Relaxed structures: MgAl2

One point defect at a time was put into MgAl2: Al vacancy; Mg vacancy; Al-on-Mg antisite. The perfect cell has 48 atoms. Its lattice was held, and the atoms relaxed.

A neutral Al vacancy in MgAl2 (Fd-3m), 48-atom cell, relaxed in PBEsol (VASP):
{"group": "R-3m", "cell": {"a": 10.79, "c": 26.429}, "sites": [["Al", "3a", 0, 0, 0], ["Al", "9d", 0, 0.5, 0.5], ["Al", "9e", 0, 0.5, 0], ["Al", "18h", 0.0824, 0.1648, 0.4207], ["Al", "18h", 0.0834, 0.1668, 0.9169], ["Al", "36i", 0.0003, 0.2505, 0.2499], ["Mg", "6c", 0, 0, 0.1877], ["Mg", "6c", 0, 0, 0.3129], ["Mg", "18h", 0, 0.5, 0.6876], ["Mg", "18h", 0.0034, 0.5017, 0.812]]}

A neutral Mg vacancy in MgAl2 (Fd-3m), 48-atom cell, relaxed in PBEsol (VASP):
{"group": "F-43m", "cell": {"a": 15.259}, "sites": [["Al", "16e", 0.0623, 0.0623, 0.9377], ["Al", "16e", 0.0625, 0.0625, 0.4375], ["Al", "48h", 0.0625, 0.1875, 0.3125], ["Al", "48h", 0.0626, 0.1874, 0.8126], ["Mg", "4c", 0.25, 0.25, 0.25], ["Mg", "16e", 0.1248, 0.1248, 0.1248], ["Mg", "16e", 0.1278, 0.1278, 0.6278], ["Mg", "24f", 0, 0, 0.2505]]}

A neutral Al-on-Mg antisite in MgAl2 (Fd-3m), 48-atom cell, relaxed in PBEsol (VASP):
{"group": "F-43m", "cell": {"a": 15.259}, "sites": [["Al", "4d", 0.25, 0.25, 0.75], ["Al", "16e", 0.0625, 0.0625, 0.4375], ["Al", "16e", 0.0627, 0.0627, 0.9373], ["Al", "48h", 0.0623, 0.1875, 0.3125], ["Al", "48h", 0.0632, 0.1878, 0.8122], ["Mg", "4c", 0.25, 0.25, 0.25], ["Mg", "16e", 0.1249, 0.1249, 0.1249], ["Mg", "16e", 0.1262, 0.1262, 0.6262], ["Mg", "24f", 0, 0, 0.2498]]}
